Relaxed structures: Cs2SrOsO6

In Cs2SrOsO6, every Os atom was replaced by Fe or Ru. Each began in the structure of Cs2SrOsO6, and the atoms and the lattice relaxed within its symmetry.

Cs2SrOsO6 (Fm-3m), relaxed in LDA (VASP):
{"group": "Fm-3m", "cell": {"a": 8.623}, "sites": [["Cs", "8c", 0.25, 0.25, 0.25], ["O", "24e", 0, 0, 0.2845], ["Os", "4b", 0, 0, 0.5], ["Sr", "4a", 0, 0, 0]]}

Cs2SrOsO6 (Fm-3m), relaxed in HSE06 (our DFT code):
{"group": "Fm-3m", "cell": {"a": 8.768}, "sites": [["Cs", "8c", 0.25, 0.25, 0.25], ["O", "24e", 0, 0, 0.2902], ["Os", "4b", 0, 0, 0.5], ["Sr", "4a", 0, 0, 0]]}

Cs2SrOsO6 (Fm-3m), relaxed in HSEsol (our DFT code):
{"group": "Fm-3m", "cell": {"a": 8.66}, "sites": [["Cs", "8c", 0.25, 0.25, 0.25], ["O", "24e", 0, 0, 0.2887], ["Os", "4b", 0, 0, 0.5], ["Sr", "4a", 0, 0, 0]]}

Cs2SrFeO6 (Fm-3m), spin-polarized, not the ground state, relaxed in PBEsol (our DFT code) (doubtful):
{"group": "Fm-3m", "cell": {"a": 8.683}, "sites": [["Cs", "8c", 0.25, 0.25, 0.25], ["Fe", "4b", 0, 0, 0.5], ["O", "24e", 0, 0, 0.2912], ["Sr", "4a", 0, 0, 0]]}

Cs2SrRuO6 (Fm-3m), relaxed in PBEsol (our DFT code):
{"group": "Fm-3m", "cell": {"a": 8.674}, "sites": [["Cs", "8c", 0.25, 0.25, 0.25], ["O", "24e", 0, 0, 0.286], ["Ru", "4b", 0, 0, 0.5], ["Sr", "4a", 0, 0, 0]]}

Cs2SrRuO6 (Fm-3m), relaxed in LDA (VASP):
{"group": "Fm-3m", "cell": {"a": 8.572}, "sites": [["Cs", "8c", 0.25, 0.25, 0.25], ["O", "24e", 0, 0, 0.285], ["Ru", "4b", 0, 0, 0.5], ["Sr", "4a", 0, 0, 0]]}

Cs2SrRuO6 (Fm-3m), relaxed in HSE06 (our DFT code):
{"group": "Fm-3m", "cell": {"a": 8.737}, "sites": [["Cs", "8c", 0.25, 0.25, 0.25], ["O", "24e", 0, 0, 0.2898], ["Ru", "4b", 0, 0, 0.5], ["Sr", "4a", 0, 0, 0]]}

Cs2SrRuO6 (Fm-3m), relaxed in HSEsol (our DFT code):
{"group": "Fm-3m", "cell": {"a": 8.624}, "sites": [["Cs", "8c", 0.25, 0.25, 0.25], ["O", "24e", 0, 0, 0.2884], ["Ru", "4b", 0, 0, 0.5], ["Sr", "4a", 0, 0, 0]]}
